Orthorhombic Ru6Pd5Ni from first principles

This crystal was built from Fe6Pt5Ni (Immm) by replacing Pt by Pd, then replacing Fe by Ru.

r2SCAN: meta-GGA DFT (our DFT code), gave the structure
PET-OMat-S: machine-learned potential, relaxed for itself

Computing times, on virtual CPUs of a shared AMD EPYC server
Method | k-points | One run
r2SCAN (our DFT code) | 9×9×9 | 2 min on 2 CPUs
r2SCAN (VASP) | 9×9×9 | not given
r2SCAN+rVV10 (our DFT code) | 9×9×9 | 80 s on 2 CPUs
mBEEF (VASP) | 9×9×9 | not given
PET-OMat-S | n/a | under 1 s on 1 CPU
One run is the wall time to compute the 12-atom cell from scratch, at fixed geometry with those k-points, plus any analysis of its bands, orbitals and charges, which differs between methods.

The properties listed below are for a state with no moment on Ni. The density of states is a broadened average over interpolated bands, and can be 20% or more from the value at the Fermi level itself.

data_Ru6Pd5Ni
_symmetry_space_group_name_H-M 'Immm'
_symmetry_Int_Tables_number 71
_cell_length_a 3.759
_cell_length_b 7.818
_cell_length_c 11.292
_cell_angle_alpha 90
_cell_angle_beta 90
_cell_angle_gamma 90
loop_
_atom_site_label
_atom_site_fract_x
_atom_site_fract_y
_atom_site_fract_z
Ru1 0 0.244 0
Ru2 0 0.2535 0.3369
Ni1 0.5 0 0
Pd1 0 0 0.5
Pd2 0 0 0.163
Pd3 0 0.5 0.1677

Property | Method and value
Formation energy (eV/atom) | r2SCAN gives 0.288, PET-OMat-S gives 0.264
Volume per atom (Å³) | r2SCAN gives 13.83, PET-OMat-S gives 14.11
Bulk modulus (GPa) | PET-OMat-S gives 230
Density of states within 0.4 eV of E_F (states/eV per atom) | r2SCAN gives 1.36

It has no band gap in r2SCAN, and the states at the Fermi level are mainly Ru d and Pd d.

At 0 K, PET-OMat-S finds no imaginary vibration in a supercell of 24 atoms. In r2SCAN it is unstable against its elements.